Tetragonal CaTaIr from first principles

The starting structure is a calculated one from the Alexandria database (agm001048963).

Method
We optimised the atoms and lattice with plane-wave r2SCAN in VASP, keeping the symmetry. We then ran the hybrid HSE06 (VASP) on the result. For comparison we relaxed it with PBEsol (Quantum ESPRESSO) and the machine-learned potential PET-MAD-S 1.6.

Computing times, on virtual CPUs of a shared Intel Xeon server
Method | k-points | One run
r2SCAN (VASP) | 9×9×6 | not given
r2SCAN (GPAW) | 9×9×6 | 3.1 min on 8 CPUs
PBEsol (Quantum ESPRESSO) | 9×9×6 | not given
r2SCAN-L (VASP) | 9×9×6 | not given
HSE06 (VASP) | 8×8×6 | not given
PET-MAD-S 1.6 | n/a | under 1 s on 1 CPU
One run is the wall time to compute the 6-atom cell from scratch, at fixed geometry with those k-points, plus any analysis of its bands, orbitals and charges, which differs between methods. HSE06 (VASP) takes its exact exchange from every second k-point along each axis.

HSE06 tends to make a metal's bands too wide and its moments too large, so a GGA is often nearer to measurement. The density of states is a broadened average over interpolated bands, and can be 20% or more from the value at the Fermi level itself.

Properties
Property | Method and value
Formation energy (eV/atom) | r2SCAN gives −0.511, PBEsol gives −0.366, PET-MAD-S 1.6 gives −0.475
Volume per atom (Å³) | r2SCAN gives 23.51, PBEsol gives 22.91, PET-MAD-S 1.6 gives 23.61
Bulk modulus (GPa) | PET-MAD-S 1.6 gives 83
Density of states at E_F (states/eV per atom) | r2SCAN gives 0.64, HSE06 gives 0.46, PBEsol gives 0.66

It has no band gap in r2SCAN. It has none in HSE06 either.

Stability
At 0 K, PET-MAD-S 1.6 finds a vibration that is very soft or unstable.

Structure
The crystal is tetragonal (P4/nmm). Its primitive cell in extended XYZ format, in Å:
6
Lattice="4.4823 0 0 0 4.4823 0 0 0 7.0223" pbc="T T T"
Ca 2.241 0 2.549
Ca 0 2.241 4.473
Ta 0 0 0
Ta 2.241 2.241 0
Ir 2.241 0 5.78
Ir 0 2.241 1.242